Computed properties of Ru3Pt2NiAl6 (P-3m1)

Ru3Pt2NiAl6 was derived from Ru3Co2NiAl6 (P-3m1; itself made from RuCoAl2 by substitution) by replacing Co by Pt.

We optimised the atoms and lattice with plane-wave r2SCAN in VASP, keeping the symmetry. For comparison we relaxed it with PBEsol (VASP) and the machine-learned potential SevenNet-l3i5.

Computing times, on virtual CPUs of a shared Intel Xeon server
Method | k-points | One run
r2SCAN (VASP) | 10×10×4 | not given
r2SCAN (GPAW) | 10×10×4 | 4.4 min on 8 CPUs
PBEsol (VASP) | 10×10×4 | not given
SCAN (VASP) | 10×10×4 | not given
SevenNet-l3i5 | n/a | under 1 s on 1 CPU
One run is the wall time to compute the 12-atom cell from scratch, at fixed geometry with those k-points, plus any analysis of its bands, orbitals and charges, which differs between methods.

The properties listed below are for a state with no moment on Ni. The density of states is a broadened average over interpolated bands, and can be 20% or more from the value at the Fermi level itself.

The crystal is trigonal (P-3m1). Its primitive cell in extended XYZ format, in Å:
12
Lattice="4.2113 0 0 -2.1056 3.6471 0 0 0 10.325" pbc="T T T"
Al 0 0 7.668
Al 0 2.431 5.969
Al 2.106 1.216 4.356
Al 0 0 2.657
Al 0 2.431 0.865
Al 2.106 1.216 9.46
Pt 0 2.431 8.59
Pt 2.106 1.216 1.735
Ni 0 0 5.162
Ru 2.106 1.216 6.859
Ru 0 2.431 3.466
Ru 0 0 0

At 0 K, SevenNet-l3i5 finds no imaginary vibration in a supercell of 48 atoms.

Property | r2SCAN | PBEsol | SevenNet-l3i5
Formation energy (eV/atom) | −0.903 | −0.822 | −0.856
Volume per atom (Å³) | 13.21 | 13.16 | 13.59
Bulk modulus (GPa) | n/a | n/a | 206
Density of states within 0.4 eV of E_F (states/eV per atom) | 0.34 | 0.36 | n/a

It has no band gap in r2SCAN, and the states at the Fermi level are mainly Ru d and Ni d.